Cubic InNiBi from first principles

InNiBi was modelled from InNiSb (F-43m) by replacing Sb by Bi.

Method
The geometry is from r2SCAN (VASP, 450 eV cutoff) under symmetry constraints. Values from the machine-learned potential PET-OMAD-S follow a separate relaxation.

Computing times, on virtual CPUs of a shared Intel Xeon server
Method | k-points | One run
r2SCAN (VASP) | 11×11×11 | not given
SCAN (VASP) | 11×11×11 | not given
TM (VASP) | 11×11×11 | not given
HSE06 (VASP) | 10×10×10 | not given
PET-OMAD-S | n/a | under 1 s on 1 CPU
PBEsol+DMFT (w2dynamics) | 16×16×16 | 6.2 min on 8 CPUs
One run is the wall time to compute the 3-atom cell from scratch, at fixed geometry with those k-points, plus any analysis of its bands, orbitals and charges, which differs between methods. HSE06 (VASP) takes its exact exchange from every second k-point along each axis. DMFT's k-points and times are for primitive cells, which can have fewer atoms, and one run covers its bands and all the iterations of its loop.

The properties listed below are for a state with no moment on Ni. The thermal expansion is from quasi-harmonic theory to first order, for the perfect crystal. Against 74 measured crystals, r2SCAN's mean coefficient was typically 10% off, and one time in ten 30% or more. PBEsol's was no worse, at 9% and 21%. The phonons were computed in supercells, with k-meshes of their own and a smearing of 0.3 eV. The learned potential's expansion is only a rough guide: typically 10% off PBEsol's, and at times a third or more. A metal's electrons add a small part, which the learned potential leaves out. The heat capacity is that of harmonic phonons and any free electrons at the static lattice, with the work of expansion. Against 65 measured crystals, the heat capacity in r2SCAN or PBEsol was typically 1.5% off, and one time in ten 5% or more.

Structure
The crystal is cubic, F-43m (No. 216), with a = 6.384 Å. Its sites are Ni 4a (0, 0, 0); In 4c (1/4, 1/4, 1/4); Bi 4d (1/4, 1/4, 3/4).

Properties
Formation energy (eV/atom): r2SCAN gives −0.039
Volume per atom (Å³): r2SCAN gives 21.69, PET-OMAD-S gives 21.26
Mean linear thermal expansion coefficient at 300 K (10⁻⁶/K): r2SCAN gives 16.5, PET-OMAD-S gives 13.6
Heat capacity at constant pressure at 300 K (J/(K·mol of atoms)): r2SCAN gives 25.4, PET-OMAD-S gives 24.8

It has no band gap in r2SCAN. It has none in HSE06 either. Local-orbital BLYP in the program SIESTA disagrees on the formation energy, giving 0.187 eV/atom. Dynamical mean-field theory (PBEsol+DMFT in w2dynamics; U = 8.5 eV and J = 0.93 eV on Ni d) describes the paramagnet at 600 K. Such results depend on U and J. The paramagnet is a Fermi liquid. It has a mass enhancement of 1.2 and no large unscreened d moment.

Stability
At 0 K, r2SCAN finds no imaginary vibration at the zone centre.